Relaxed structures: BN

Sheets with different numbers of (0001) layers were taken from layered BN, stacked as in the bulk. Each sheet stands free in vacuum, and its atoms and in-plane lattice relaxed.

A sheet of BN (P-6m2), 2 layers, relaxed in LDA (GPAW):
4
Lattice="2.4877 0 0 -1.2438 2.1544 0 0 0 16.3128" pbc="T T F"
B 0 0 6.546
N 0 1.436 6.544
N 1.244 0.718 9.769
B 0 1.436 9.767

A sheet of BN (P-6m2), 4 layers, relaxed in LDA (GPAW):
8
Lattice="2.4878 0 0 -1.2439 2.1545 0 0 0 22.9383" pbc="T T F"
B 0 0 6.606
N 0 1.436 6.605
N 1.244 0.718 9.847
B 0 1.436 9.847
B 0 0 13.09
N 0 1.436 13.09
N 1.244 0.718 16.335
B 0 1.436 16.333
